Crystal record: MgHg2Pb2Se5 (I-4m2)

This crystal was derived from MgHg2Zn2Se5 (I-4m2; itself made from MgHg4Te5 by substitution) by replacing Zn by Pb.

We optimised the atoms and lattice with plane-wave HSE06 in VASP, keeping the symmetry. For comparison we relaxed it with r2SCAN (VASP) and the machine-learned potential PET-OMAD-S.

Computing times, on virtual CPUs of a shared Intel Xeon server
Method | k-points | One run
HSE06 (VASP) | 4×4×4 | 26 min on 16 CPUs
r2SCAN (VASP) | 6×6×6 | 3.4 min on 8 CPUs
TASK (VASP) | 6×6×6 | 11 min on 2 CPUs
TPSSh (VASP) | 3×3×3 | 2.8 min on 12 CPUs
G0W0@PBEsol (VASP) | 3×3×3 | 63 min on 16 CPUs
evGW0@r2SCAN (VASP) | 2×2×2 | 23 min on 16 CPUs
PET-OMAD-S | n/a | under 1 s on 1 CPU
One run is the wall time to compute the 10-atom cell from scratch, at fixed geometry with those k-points, plus any analysis of its bands, orbitals and charges, which differs between methods. Semilocal runs correct the energies, forces and stresses of HSE06 (VASP) for a coarse k-mesh, and a single run's time leaves them out.

An atom moved by 0.9 Å as the cell relaxed, so its bonds may not be those that it was built with. A machine-learned potential finds that this structure, once disturbed, distorts and gains at least 32 meV per atom. Spin-orbit coupling is left out of the properties listed below, though the crystal holds Hg and Pb. The HSE06 k-mesh is coarse, which can put its gap about 0.05 eV off.

Property | HSE06 | r2SCAN | PET-OMAD-S
Band gap (eV) | 1.29 | 0.97 | n/a
Formation energy (eV/atom) | −0.540 | −0.540 | −0.421
Volume per atom (Å³) | 32.58 | 32.55 | 31.76
Harmonic-mean electron mass (m_e) | n/a | 0.365 | n/a
Harmonic-mean hole mass (m_e) | n/a | 0.83 | n/a

In HSE06 the gap is indirect; the conduction edge is mainly Hg s, Se s and Se p. The self-consistent evGW0@r2SCAN in the program VASP gives a band gap of 0.95 eV.

At 0 K, PET-OMAD-S finds it unstable, with imaginary vibration at the zone centre (down to 29i cm⁻¹).

{"space_group": "I-4m2 (No. 119)", "abc_angstrom": [4.459, 4.459, 32.774], "angles": [90, 90, 90], "sites": [["Mg", "2b", 0, 0, 0.5], ["Pb", "4e", 0, 0, 0.3088], ["Se", "2c", 0, 0.5, 0.25], ["Se", "4f", 0.5, 0, 0.1329], ["Se", "4f", 0, 0.5, 0.0406], ["Hg", "4e", 0, 0, 0.0866]]}